Relaxed structures: BaAu2Sn

In BaAu2Sn, one Au atom in 16 was replaced by Cu, Zn or Cd. All runs used one cell of 32 atoms, in which the atoms and the lattice relaxed.

BaAu2Sn (R-3m), relaxed in r2SCAN:
{"group": "R-3m", "cell": {"a": 4.785, "c": 16.906}, "sites": [["Au", "6c", 0, 0, 0.2079], ["Ba", "3a", 0, 0, 0], ["Sn", "3b", 0, 0, 0.5]]}

BaAu2Sn (R-3m), relaxed in PBEsol:
{"group": "R-3m", "cell": {"a": 4.748, "c": 16.566}, "sites": [["Au", "6c", 0, 0, 0.2073], ["Ba", "3a", 0, 0, 0], ["Sn", "3b", 0, 0, 0.5]]}

BaAu2Sn (R-3m), relaxed in HSE06:
{"group": "R-3m", "cell": {"a": 4.81, "c": 16.885}, "sites": [["Au", "6c", 0, 0, 0.2046], ["Ba", "3a", 0, 0, 0], ["Sn", "3b", 0, 0, 0.5]]}

BaAu2Sn (R-3m), relaxed in HSE12s:
{"group": "R-3m", "cell": {"a": 4.814, "c": 16.888}, "sites": [["Au", "6c", 0, 0, 0.2041], ["Ba", "3a", 0, 0, 0], ["Sn", "3b", 0, 0, 0.5]]}

Cu substituting for Au in BaAu2Sn (R-3m), 1 in 16, relaxed in r2SCAN:
{"group": "R3m", "cell": {"a": 9.523, "c": 33.97}, "sites": [["Au", "3a", 0, 0, 0.4001], ["Au", "3a", 0, 0, 0.606], ["Au", "3a", 0, 0, 0.8937], ["Au", "9b", 0, 0.5, 0.8946], ["Au", "9b", 0.1673, 0.3345, 0.9386], ["Au", "9b", 0.1706, 0.3412, 0.4353], ["Au", "9b", 0.175, 0.3499, 0.7311], ["Ba", "3a", 0, 0, 0.5013], ["Ba", "3a", 0, 0, 0.9976], ["Ba", "9b", 0.0011, 0.5005, 0.9999], ["Ba", "9b", 0.0021, 0.501, 0.5003], ["Cu", "3a", 0, 0, 0.0921], ["Sn", "3a", 0, 0, 0.2495], ["Sn", "3a", 0, 0, 0.7446], ["Sn", "9b", 0.0002, 0.5001, 0.2501], ["Sn", "9b", 0.0023, 0.5011, 0.7551]]}

Cu substituting for Au in BaAu2Sn (R-3m), 1 in 16, relaxed in PBEsol:
{"group": "R3m", "cell": {"a": 9.446, "c": 33.288}, "sites": [["Au", "3a", 0, 0, 0.1063], ["Au", "3a", 0, 0, 0.3949], ["Au", "3a", 0, 0, 0.9004], ["Au", "9b", 0.0005, 0.5002, 0.3947], ["Au", "9b", 0.1668, 0.3337, 0.4378], ["Au", "9b", 0.1705, 0.341, 0.9347], ["Au", "9b", 0.1742, 0.3484, 0.2311], ["Ba", "3a", 0, 0, 0.0015], ["Ba", "3a", 0, 0, 0.498], ["Ba", "9b", 0.0027, 0.5013, 0.4996], ["Ba", "9b", 0.0028, 0.5014, 0.0001], ["Cu", "3a", 0, 0, 0.5928], ["Sn", "3a", 0, 0, 0.2426], ["Sn", "3a", 0, 0, 0.7495], ["Sn", "9b", 0.0013, 0.5006, 0.7502], ["Sn", "9b", 0.0031, 0.5015, 0.2564]]}

Cu substituting for Au in BaAu2Sn (R-3m), 1 in 16, relaxed in HSE06:
{"group": "R3m", "cell": {"a": 9.587, "c": 33.841}, "sites": [["Au", "3a", 0, 0, 0.1043], ["Au", "3a", 0, 0, 0.3961], ["Au", "3a", 0, 0, 0.9017], ["Au", "9b", 0.0002, 0.5001, 0.3964], ["Au", "9b", 0.1669, 0.3337, 0.4363], ["Au", "9b", 0.1697, 0.3394, 0.9333], ["Au", "9b", 0.174, 0.348, 0.2324], ["Ba", "3a", 0, 0, 0.0017], ["Ba", "3a", 0, 0, 0.498], ["Ba", "9b", 0.0008, 0.5004, 0.4993], ["Ba", "9b", 0.0021, 0.5011, 0.0004], ["Cu", "3a", 0, 0, 0.5933], ["Sn", "3a", 0, 0, 0.2454], ["Sn", "3a", 0, 0, 0.7496], ["Sn", "9b", 0.0004, 0.5002, 0.7503], ["Sn", "9b", 0.0023, 0.5011, 0.2547]]}

Cu substituting for Au in BaAu2Sn (R-3m), 1 in 16, relaxed in HSE12s:
{"group": "R3m", "cell": {"a": 9.597, "c": 33.833}, "sites": [["Au", "3a", 0, 0, 0.4016], ["Au", "3a", 0, 0, 0.6037], ["Au", "3a", 0, 0, 0.8966], ["Au", "9b", 0.0001, 0.5001, 0.8969], ["Au", "9b", 0.1669, 0.3338, 0.9359], ["Au", "9b", 0.1695, 0.3389, 0.4334], ["Au", "9b", 0.1736, 0.3472, 0.7326], ["Ba", "3a", 0, 0, 0.5015], ["Ba", "3a", 0, 0, 0.9982], ["Ba", "9b", 0.0006, 0.5003, 0.9994], ["Ba", "9b", 0.0021, 0.501, 0.5003], ["Cu", "3a", 0, 0, 0.0937], ["Sn", "3a", 0, 0, 0.2494], ["Sn", "3a", 0, 0, 0.7458], ["Sn", "9b", 0.0003, 0.5002, 0.2503], ["Sn", "9b", 0.002, 0.501, 0.7541]]}

Zn substituting for Au in BaAu2Sn (R-3m), 1 in 16, relaxed in r2SCAN:
{"group": "R3m", "cell": {"a": 9.556, "c": 33.919}, "sites": [["Au", "3a", 0, 0, 0.1051], ["Au", "3a", 0, 0, 0.6052], ["Au", "3a", 0, 0, 0.8951], ["Au", "9b", 0.001, 0.5005, 0.6044], ["Au", "9b", 0.002, 0.501, 0.8956], ["Au", "9b", 0.0088, 0.5044, 0.3955], ["Au", "9b", 0.0165, 0.5082, 0.1031], ["Ba", "3a", 0, 0, 0.5025], ["Ba", "3a", 0, 0, 0.9997], ["Ba", "9b", 0.0007, 0.5004, 0.4996], ["Ba", "9b", 0.1682, 0.3363, 0.333], ["Sn", "3a", 0, 0, 0.2512], ["Sn", "3a", 0, 0, 0.7527], ["Sn", "9b", 0.0068, 0.5034, 0.7481], ["Sn", "9b", 0.1668, 0.3336, 0.583], ["Zn", "3a", 0, 0, 0.4016]]}

Zn substituting for Au in BaAu2Sn (R-3m), 1 in 16, relaxed in PBEsol:
{"group": "R3m", "cell": {"a": 9.488, "c": 33.138}, "sites": [["Au", "3a", 0, 0, 0.1041], ["Au", "3a", 0, 0, 0.3953], ["Au", "3a", 0, 0, 0.8971], ["Au", "9b", 0.1673, 0.3346, 0.7295], ["Au", "9b", 0.1676, 0.3353, 0.4372], ["Au", "9b", 0.1707, 0.3415, 0.9367], ["Au", "9b", 0.1733, 0.3467, 0.2299], ["Ba", "3a", 0, 0, 0.0005], ["Ba", "3a", 0, 0, 0.4983], ["Ba", "9b", 0.0006, 0.5003, 0.5001], ["Ba", "9b", 0.0035, 0.5018, 0.0002], ["Sn", "3a", 0, 0, 0.245], ["Sn", "3a", 0, 0, 0.7481], ["Sn", "9b", 0.1669, 0.3337, 0.0837], ["Sn", "9b", 0.1684, 0.3368, 0.5862], ["Zn", "3a", 0, 0, 0.6011]]}

Zn substituting for Au in BaAu2Sn (R-3m), 1 in 16, relaxed in HSE06:
{"group": "R3m", "cell": {"a": 9.607, "c": 33.82}, "sites": [["Au", "3a", 0, 0, 0.3979], ["Au", "3a", 0, 0, 0.602], ["Au", "3a", 0, 0, 0.8965], ["Au", "9b", 0.167, 0.3339, 0.2313], ["Au", "9b", 0.1673, 0.3346, 0.9358], ["Au", "9b", 0.1701, 0.3403, 0.4355], ["Au", "9b", 0.1728, 0.3457, 0.7311], ["Ba", "3a", 0, 0, 0.5005], ["Ba", "3a", 0, 0, 0.9981], ["Ba", "9b", 0.0037, 0.5019, 0.5006], ["Ba", "9b", 0.1668, 0.3336, 0.3332], ["Sn", "3a", 0, 0, 0.2486], ["Sn", "3a", 0, 0, 0.7469], ["Sn", "9b", 0.167, 0.334, 0.5836], ["Sn", "9b", 0.1684, 0.3369, 0.0852], ["Zn", "3a", 0, 0, 0.101]]}

Zn substituting for Au in BaAu2Sn (R-3m), 1 in 16, relaxed in HSE12s:
{"group": "R3m", "cell": {"a": 9.612, "c": 33.844}, "sites": [["Au", "3a", 0, 0, 0.1032], ["Au", "3a", 0, 0, 0.3982], ["Au", "3a", 0, 0, 0.6019], ["Au", "9b", 0.0005, 0.5003, 0.1018], ["Au", "9b", 0.0012, 0.5006, 0.3978], ["Au", "9b", 0.0065, 0.5032, 0.8981], ["Au", "9b", 0.0117, 0.5059, 0.6021], ["Ba", "3a", 0, 0, 0.0019], ["Ba", "3a", 0, 0, 0.4996], ["Ba", "9b", 0.0003, 0.5002, 0.0001], ["Ba", "9b", 0.1685, 0.3371, 0.8327], ["Sn", "3a", 0, 0, 0.2529], ["Sn", "3a", 0, 0, 0.7514], ["Sn", "9b", 0.0007, 0.5003, 0.7497], ["Sn", "9b", 0.0032, 0.5016, 0.2483], ["Zn", "3a", 0, 0, 0.899]]}

Cd substituting for Au in BaAu2Sn (R-3m), 1 in 16, relaxed in r2SCAN:
{"group": "R3m", "cell": {"a": 9.589, "c": 33.939}, "sites": [["Au", "3a", 0, 0, 0.1078], ["Au", "3a", 0, 0, 0.603], ["Au", "3a", 0, 0, 0.8955], ["Au", "9b", 0.001, 0.5005, 0.6042], ["Au", "9b", 0.0022, 0.5011, 0.8961], ["Au", "9b", 0.0064, 0.5032, 0.395], ["Au", "9b", 0.0094, 0.5047, 0.1032], ["Ba", "3a", 0, 0, 0.0002], ["Ba", "3a", 0, 0, 0.5014], ["Ba", "9b", 0.002, 0.501, 0.5001], ["Ba", "9b", 0.1718, 0.3436, 0.3321], ["Cd", "3a", 0, 0, 0.3954], ["Sn", "3a", 0, 0, 0.2527], ["Sn", "3a", 0, 0, 0.7514], ["Sn", "9b", 0.0118, 0.5059, 0.7508], ["Sn", "9b", 0.1674, 0.3347, 0.5826]]}

Cd substituting for Au in BaAu2Sn (R-3m), 1 in 16, relaxed in PBEsol:
{"group": "R3m", "cell": {"a": 9.518, "c": 33.159}, "sites": [["Au", "3a", 0, 0, 0.3936], ["Au", "3a", 0, 0, 0.6039], ["Au", "3a", 0, 0, 0.8979], ["Au", "9b", 0.168, 0.3359, 0.2297], ["Au", "9b", 0.1688, 0.3376, 0.9366], ["Au", "9b", 0.169, 0.338, 0.4376], ["Au", "9b", 0.1704, 0.3407, 0.7302], ["Ba", "3a", 0, 0, 0.4998], ["Ba", "3a", 0, 0, 0.9995], ["Ba", "9b", 0.0128, 0.5064, 0.5011], ["Ba", "9b", 0.1673, 0.3346, 0.3331], ["Cd", "3a", 0, 0, 0.1074], ["Sn", "3a", 0, 0, 0.244], ["Sn", "3a", 0, 0, 0.7479], ["Sn", "9b", 0.0007, 0.5004, 0.2513], ["Sn", "9b", 0.1711, 0.3421, 0.0823]]}

Cd substituting for Au in BaAu2Sn (R-3m), 1 in 16, relaxed in HSE06:
{"group": "R3m", "cell": {"a": 9.639, "c": 33.843}, "sites": [["Au", "3a", 0, 0, 0.1015], ["Au", "3a", 0, 0, 0.3982], ["Au", "3a", 0, 0, 0.6047], ["Au", "9b", 0.0012, 0.5006, 0.1019], ["Au", "9b", 0.0028, 0.5014, 0.3979], ["Au", "9b", 0.0045, 0.5023, 0.8971], ["Au", "9b", 0.0071, 0.5036, 0.602], ["Ba", "3a", 0, 0, 0.0009], ["Ba", "3a", 0, 0, 0.5001], ["Ba", "9b", 0.0017, 0.5009, 0.0002], ["Ba", "9b", 0.1724, 0.3449, 0.8321], ["Cd", "3a", 0, 0, 0.894], ["Sn", "3a", 0, 0, 0.2515], ["Sn", "3a", 0, 0, 0.7543], ["Sn", "9b", 0.0085, 0.5042, 0.2512], ["Sn", "9b", 0.1668, 0.3336, 0.0825]]}

Cd substituting for Au in BaAu2Sn (R-3m), 1 in 16, relaxed in HSE12s:
{"group": "R3m", "cell": {"a": 9.645, "c": 33.86}, "sites": [["Au", "3a", 0, 0, 0.3959], ["Au", "3a", 0, 0, 0.6014], ["Au", "3a", 0, 0, 0.8986], ["Au", "9b", 0.1671, 0.3342, 0.2317], ["Au", "9b", 0.1679, 0.3358, 0.9353], ["Au", "9b", 0.1687, 0.3375, 0.4358], ["Au", "9b", 0.17, 0.34, 0.7315], ["Ba", "3a", 0, 0, 0.4999], ["Ba", "3a", 0, 0, 0.999], ["Ba", "9b", 0.0114, 0.5057, 0.5013], ["Ba", "9b", 0.1675, 0.3351, 0.3331], ["Cd", "3a", 0, 0, 0.106], ["Sn", "3a", 0, 0, 0.246], ["Sn", "3a", 0, 0, 0.7486], ["Sn", "9b", 0.0002, 0.5001, 0.2507], ["Sn", "9b", 0.1706, 0.3411, 0.082]]}
